Relaxed structures: CdZn5O6

In CdZn5O6, every O atom was replaced by S or Te. Each began in the structure of CdZn5O6, and the atoms and the lattice relaxed within its symmetry.

CdZn5O6 (Pmm2), relaxed in r2SCAN (our DFT code):
{"group": "Pmm2", "cell": {"a": 3.265, "b": 9.903, "c": 4.613}, "sites": [["Cd", "1d", 0.5, 0.5, 0.5083], ["O", "1b", 0, 0.5, 0.1931], ["O", "1c", 0.5, 0, 0.7583], ["O", "2g", 0, 0.1618, 0.2567], ["O", "2h", 0.5, 0.3147, 0.7619], ["Zn", "1a", 0, 0, 0.0014], ["Zn", "2g", 0, 0.3226, 0.0013], ["Zn", "2h", 0.5, 0.159, 0.4996]]}

CdZn5O6 (Pmm2), relaxed in PBEsol (our DFT code):
{"group": "Pmm2", "cell": {"a": 3.259, "b": 9.878, "c": 4.614}, "sites": [["Cd", "1d", 0.5, 0.5, 0.5084], ["O", "1b", 0, 0.5, 0.1948], ["O", "1c", 0.5, 0, 0.758], ["O", "2g", 0, 0.162, 0.2564], ["O", "2h", 0.5, 0.3151, 0.7618], ["Zn", "1a", 0, 0, 0.0012], ["Zn", "2g", 0, 0.323, 0.0012], ["Zn", "2h", 0.5, 0.1592, 0.4993]]}

CdZn5O6 (Pmm2), relaxed in r2SCAN-L (VASP):
{"group": "Pmm2", "cell": {"a": 3.295, "b": 9.97, "c": 4.631}, "sites": [["Cd", "1d", 0.5, 0.5, 0.5076], ["O", "1b", 0, 0.5, 0.1919], ["O", "1c", 0.5, 0, 0.759], ["O", "2g", 0, 0.1618, 0.2573], ["O", "2h", 0.5, 0.3146, 0.7626], ["Zn", "1a", 0, 0, 0.0014], ["Zn", "2g", 0, 0.3224, 0.0006], ["Zn", "2h", 0.5, 0.1591, 0.4995]]}

CdZn5S6 (Pmm2), relaxed in r2SCAN (our DFT code):
{"group": "Pmm2", "cell": {"a": 3.855, "b": 11.631, "c": 5.47}, "sites": [["Cd", "1d", 0.5, 0.5, 0.5034], ["S", "1b", 0, 0.5, 0.2089], ["S", "1c", 0.5, 0, 0.7561], ["S", "2g", 0, 0.1633, 0.2556], ["S", "2h", 0.5, 0.3198, 0.7589], ["Zn", "1a", 0, 0, 0.0021], ["Zn", "2g", 0, 0.325, 0.9997], ["Zn", "2h", 0.5, 0.161, 0.5005]]}

CdZn5S6 (Pmm2), relaxed in PBEsol (our DFT code):
{"group": "Pmm2", "cell": {"a": 3.831, "b": 11.55, "c": 5.434}, "sites": [["Cd", "1d", 0.5, 0.5, 0.5034], ["S", "1b", 0, 0.5, 0.2101], ["S", "1c", 0.5, 0, 0.756], ["S", "2g", 0, 0.1633, 0.2555], ["S", "2h", 0.5, 0.3203, 0.7588], ["Zn", "1a", 0, 0, 0.0019], ["Zn", "2g", 0, 0.3252, 0.9998], ["Zn", "2h", 0.5, 0.1611, 0.5003]]}

CdZn5Te6 (Pmm2), relaxed in r2SCAN (our DFT code):
{"group": "Pmm2", "cell": {"a": 4.372, "b": 13.147, "c": 6.181}, "sites": [["Cd", "1d", 0.5, 0.5, 0.5015], ["Te", "1b", 0, 0.5, 0.2177], ["Te", "1c", 0.5, 0, 0.755], ["Te", "2g", 0, 0.164, 0.2549], ["Te", "2h", 0.5, 0.3227, 0.757], ["Zn", "1a", 0, 0, 0.002], ["Zn", "2g", 0, 0.3265, 0.9994], ["Zn", "2h", 0.5, 0.1621, 0.5005]]}

CdZn5Te6 (Pmm2), relaxed in PBEsol (our DFT code):
{"group": "Pmm2", "cell": {"a": 4.339, "b": 13.039, "c": 6.125}, "sites": [["Cd", "1d", 0.5, 0.5, 0.5016], ["Te", "1b", 0, 0.5, 0.2184], ["Te", "1c", 0.5, 0, 0.7551], ["Te", "2g", 0, 0.164, 0.2549], ["Te", "2h", 0.5, 0.323, 0.7569], ["Zn", "1a", 0, 0, 0.0018], ["Zn", "2g", 0, 0.3266, 0.9994], ["Zn", "2h", 0.5, 0.1621, 0.5003]]}
